Relaxed structures: UB2O6

One point defect at a time was put into a sheet of UB2O6: B vacancy; O vacancy (next to 1 U). The perfect cell has 27 atoms. In each cell the atoms and the in-plane lattice relaxed.

A sheet of UB2O6, relaxed in PBEsol:
27
Lattice="-7.9683 3.991 0 -3.976 -7.9758 0 0 0 16.6096" pbc="T T F"
O -6.922 -3.5 6.54
O -8.253 0.489 6.54
O -1.615 0.487 6.54
O -3.213 -6.375 8.305
O -7.468 -5.843 8.305
B -3.755 -5.091 8.305
O -5.079 -5.046 8.305
O -9.493 -4.037 8.305
O -2.855 -4.039 8.305
U -6.915 -3.52 8.305
B -9.83 -2.685 8.305
B -3.193 -2.687 8.305
O -4.544 -2.386 8.305
O -8.798 -1.854 8.305
O -2.161 -1.856 8.305
O -6.41 -1.057 8.305
B -5.085 -1.102 8.305
O -4.186 -0.05 8.305
U -8.246 0.469 8.305
U -1.609 0.467 8.305
B -4.524 1.302 8.305
O -5.875 1.603 8.305
O -7.74 2.932 8.305
B -6.416 2.887 8.305
O -6.922 -3.5 10.069
O -8.253 0.489 10.069
O -1.615 0.487 10.069

A sheet of UB2O6, relaxed in LDA+U:
27
Lattice="-7.906 3.9858 0 -3.9293 -7.9342 0 0 0 16.6096" pbc="T T F"
O -6.857 -3.473 6.555
O -8.183 0.501 6.555
O -1.602 0.488 6.555
O -3.178 -6.344 8.305
O -7.395 -5.808 8.305
B -3.712 -5.065 8.305
O -5.025 -5.017 8.305
O -9.401 -4.005 8.305
O -2.821 -4.017 8.305
U -6.854 -3.482 8.305
B -9.742 -2.661 8.305
B -3.162 -2.673 8.305
O -4.503 -2.371 8.305
O -8.721 -1.835 8.305
O -2.14 -1.847 8.305
B -5.038 -1.091 8.305
O -6.351 -1.044 8.305
O -4.146 -0.044 8.305
U -8.18 0.491 8.305
U -1.599 0.479 8.305
B -4.487 1.3 8.305
O -5.829 1.602 8.305
O -7.676 2.93 8.305
B -6.363 2.882 8.305
O -6.857 -3.473 10.055
O -8.183 0.501 10.055
O -1.602 0.488 10.055

A neutral O vacancy (next to 1 U) in a sheet of UB2O6, 27-atom cell, spin-polarized, relaxed in PBEsol:
26
Lattice="-7.9897 3.9759 0 -4.0022 -7.9765 0 0 0 16.6096" pbc="T T F"
O -8.274 0.456 6.49
O -1.626 0.501 6.487
O -7.525 -5.822 8.235
O -5.104 -5.014 8.235
O -8.815 -1.91 8.242
O -6.42 -1.111 8.242
O -3.232 -6.367 8.303
B -3.774 -5.083 8.295
O -2.864 -4.045 8.331
B -9.874 -2.71 8.311
B -3.191 -2.69 8.333
O -2.168 -1.859 8.273
B -5.094 -1.115 8.311
O -4.207 -0.051 8.303
U -8.275 0.458 8.269
U -1.614 0.466 8.264
B -4.545 1.301 8.295
O -5.896 1.585 8.331
O -7.765 2.916 8.273
B -6.448 2.865 8.333
O -9.546 -4.063 8.369
O -4.544 -2.394 8.369
U -6.946 -3.523 8.476
O -8.275 0.46 10.039
O -1.628 0.508 10.034
O -6.964 -3.469 10.27

A neutral O vacancy (next to 1 U) in a sheet of UB2O6, 27-atom cell, spin-polarized, relaxed in LDA+U:
26
Lattice="-7.9219 3.9876 0 -3.9409 -7.9452 0 0 0 16.6096" pbc="T T F"
O -8.201 0.5 6.534
O -1.605 0.487 6.538
O -8.751 -1.833 8.24
O -6.36 -1.035 8.24
O -3.187 -6.356 8.311
O -7.41 -5.826 8.272
B -3.72 -5.076 8.308
O -5.036 -5.034 8.272
O -9.43 -4.014 8.27
O -2.833 -4.025 8.317
B -9.765 -2.667 8.282
B -3.168 -2.677 8.3
O -4.508 -2.372 8.27
O -2.142 -1.856 8.288
B -5.049 -1.093 8.282
O -4.154 -0.048 8.311
U -8.194 0.478 8.29
U -1.6 0.47 8.294
B -4.496 1.296 8.308
O -5.836 1.604 8.317
O -7.692 2.923 8.288
B -6.378 2.882 8.3
U -6.866 -3.502 8.496
O -8.194 0.48 10.036
O -1.603 0.481 10.04
O -6.902 -3.394 10.314
